Relaxed structures: PtAg3Cu4

The amount of Pd in PtAg3Cu4 was varied, by putting it in place of one Cu atom (site 1 of 4) in cells of 32, 16 and 8 atoms. In each cell the atoms and the lattice relaxed.

Pd substituting for Cu (site 1 of 4) in PtAg3Cu4 (Pmm2), 6.25% Pd, relaxed in r2SCAN (VASP):
{"group": "Fmm2", "cell": {"a": 7.892, "b": 15.667, "c": 14.819}, "sites": [["Ag", "8b", 0.25, 0.25, 0.3813], ["Ag", "8c", 0, 0.1255, 0.6182], ["Ag", "8c", 0, 0.1313, 0.1225], ["Ag", "8d", 0.2494, 0, 0.3776], ["Ag", "16e", 0.2497, 0.1259, 0.7461], ["Cu", "4a", 0, 0, 0.2486], ["Cu", "4a", 0, 0, 0.5012], ["Cu", "4a", 0, 0, 0.7487], ["Cu", "8b", 0.25, 0.25, 0.1155], ["Cu", "8c", 0, 0.2489, 0.7522], ["Cu", "8c", 0, 0.2494, 0.5007], ["Cu", "8d", 0.2459, 0, 0.62], ["Cu", "16e", 0.2479, 0.1239, 0.0018], ["Pd", "4a", 0, 0, 0.0075], ["Pt", "8c", 0, 0.1247, 0.3833], ["Pt", "8c", 0, 0.1267, 0.8799]]}

Pd substituting for Cu (site 1 of 4) in PtAg3Cu4 (Pmm2), 6.25% Pd, relaxed in PBEsol (VASP):
{"group": "Fmm2", "cell": {"a": 7.804, "b": 15.49, "c": 14.782}, "sites": [["Ag", "8b", 0.25, 0.25, 0.3809], ["Ag", "8c", 0, 0.1255, 0.6186], ["Ag", "8c", 0, 0.1304, 0.1226], ["Ag", "8d", 0.2493, 0, 0.3775], ["Ag", "16e", 0.2496, 0.1258, 0.7463], ["Cu", "4a", 0, 0, 0.2488], ["Cu", "4a", 0, 0, 0.5011], ["Cu", "4a", 0, 0, 0.7487], ["Cu", "8b", 0.25, 0.25, 0.1166], ["Cu", "8c", 0, 0.2492, 0.7516], ["Cu", "8c", 0, 0.2496, 0.5008], ["Cu", "8d", 0.2467, 0, 0.6205], ["Cu", "16e", 0.2481, 0.1242, 0.0018], ["Pd", "4a", 0, 0, 0.0065], ["Pt", "8c", 0, 0.1249, 0.3825], ["Pt", "8c", 0, 0.1265, 0.8794]]}

Pd substituting for Cu (site 1 of 4) in PtAg3Cu4 (Pmm2), 12.5% Pd, relaxed in r2SCAN (VASP):
16
Lattice="0 -3.8967 3.8863 0 3.8967 3.8863 -7.6295 0 -3.8863" pbc="T T T"
Ag -5.771 0 -1.847
Cu -5.81 -1.962 0
Cu -3.78 0 0
Cu -5.81 1.962 0
Ag -5.771 0 1.847
Cu -7.613 -1.948 1.943
Ag -3.869 -1.948 1.943
Cu -7.613 1.948 1.943
Ag -3.869 1.948 1.943
Pt -1.835 0 1.977
Ag -1.861 -1.957 3.886
Pd -7.536 0 3.886
Cu -3.822 0 3.886
Cu -0.01 0 3.886
Ag -1.861 1.957 3.886
Pt -1.835 0 5.796

Pd substituting for Cu (site 1 of 4) in PtAg3Cu4 (Pmm2), 12.5% Pd, relaxed in PBEsol (VASP):
16
Lattice="0 -3.8597 3.854 0 3.8597 3.854 -7.5677 0 -3.854" pbc="T T T"
Ag -5.723 0 -1.839
Cu -5.75 -1.945 0
Cu -3.759 0 0
Cu -5.75 1.945 0
Ag -5.723 0 1.839
Cu -7.549 -1.93 1.927
Ag -3.834 -1.93 1.927
Cu -7.549 1.93 1.927
Ag -3.834 1.93 1.927
Pt -1.825 0 1.955
Ag -1.849 -1.935 3.854
Pd -7.483 0 3.854
Cu -3.8 0 3.854
Cu -0.007 0 3.854
Ag -1.849 1.935 3.854
Pt -1.825 0 5.753

Pd substituting for Cu (site 1 of 4) in PtAg3Cu4 (Pmm2), 25% Pd, relaxed in r2SCAN (VASP):
8
Lattice="0 0 -3.9482 0 -3.8336 0 -7.7461 0 0" pbc="T T T"
Cu -7.745 -1.917 -1.974
Ag -3.917 -1.917 -1.974
Ag -5.827 0 -1.974
Pt -1.898 0 -1.974
Cu -5.858 -1.917 0
Ag -1.926 -1.917 0
Pd -7.673 0 0
Cu -3.887 0 0

Pd substituting for Cu (site 1 of 4) in PtAg3Cu4 (Pmm2), 25% Pd, relaxed in PBEsol (VASP):
8
Lattice="0 0 -3.9084 0 -3.8006 0 -7.6814 0 0" pbc="T T T"
Cu -7.676 -1.9 -1.954
Ag -3.883 -1.9 -1.954
Ag -5.777 0 -1.954
Pt -1.884 0 -1.954
Cu -5.806 -1.9 0
Ag -1.911 -1.9 0
Pd -7.616 0 0
Cu -3.853 0 0
